Relaxed structures: Ag2HgGeO4

The Ag and Hg atoms of Ag2HgGeO4 were arranged in different patterns on the sites that they share. All patterns used one cell of 16 atoms with 6 of these sites, and the atoms and the lattice relaxed.

Ag2HgGeO4 (Fmm2), relaxed in r2SCAN:
{"group": "Fmm2", "cell": {"a": 6.662, "b": 6.844, "c": 10.676}, "sites": [["Ag", "8b", 0.25, 0.25, 0.0006], ["Ge", "4a", 0, 0, 0.2376], ["Hg", "4a", 0, 0, 0.7824], ["O", "8c", 0, 0.201, 0.3427], ["O", "8d", 0.2178, 0, 0.1458]]}

Ag2HgGeO4 (Fmm2), relaxed in PBEsol:
{"group": "Fmm2", "cell": {"a": 6.619, "b": 6.855, "c": 10.541}, "sites": [["Ag", "8b", 0.25, 0.25, 0.0008], ["Ge", "4a", 0, 0, 0.2362], ["Hg", "4a", 0, 0, 0.7858], ["O", "8c", 0, 0.2012, 0.344], ["O", "8d", 0.2216, 0, 0.1433]]}

Ag2HgGeO4 (C2), relaxed in r2SCAN:
{"group": "C2", "cell": {"a": 7.457, "b": 8.31, "c": 4.956, "beta": 129.6}, "sites": [["Ag", "2a", 0, 0.7778, 0], ["Ag", "2b", 0, 0.9407, 0.5], ["Ge", "2a", 0, 0.2469, 0], ["Hg", "2b", 0, 0.5659, 0.5], ["O", "4c", 0.1774, 0.3627, 0.9559], ["O", "4c", 0.1785, 0.1208, 0.3749]]}

Ag2HgGeO4 (C2), relaxed in PBEsol:
{"group": "C2", "cell": {"a": 7.446, "b": 8.421, "c": 4.784, "beta": 129.88}, "sites": [["Ag", "2a", 0, 0.7642, 0], ["Ag", "2b", 0, 0.9334, 0.5], ["Ge", "2a", 0, 0.2496, 0], ["Hg", "2b", 0, 0.5665, 0.5], ["O", "4c", 0.1777, 0.3679, 0.9555], ["O", "4c", 0.1801, 0.1244, 0.3924]]}

Ag2HgGeO4 (Aem2), relaxed in PBEsol:
{"group": "Aem2", "cell": {"a": 7.261, "b": 6.964, "c": 9.459}, "sites": [["Ag", "4a", 0, 0, 0.2613], ["Ag", "4c", 0.1827, 0.25, 0.004], ["Ge", "4c", 0.2735, 0.25, 0.4981], ["Hg", "4b", 0.5, 0, 0.244], ["O", "4c", 0.0885, 0.25, 0.618], ["O", "4c", 0.4898, 0.25, 0.5909], ["O", "8d", 0.2646, 0.0388, 0.3928]]}

Ag2HgGeO4 (Ama2), relaxed in PBEsol:
{"group": "Ama2", "cell": {"a": 6.931, "b": 7.143, "c": 9.704}, "sites": [["Ag", "4a", 0, 0, 0.754], ["Ag", "4b", 0.25, 0.2481, 0.9583], ["Ge", "4b", 0.25, 0.2563, 0.5111], ["Hg", "4a", 0, 0, 0.2496], ["O", "4b", 0.25, 0.0513, 0.4034], ["O", "4b", 0.25, 0.4537, 0.4033], ["O", "8c", 0.0351, 0.2525, 0.6111]]}
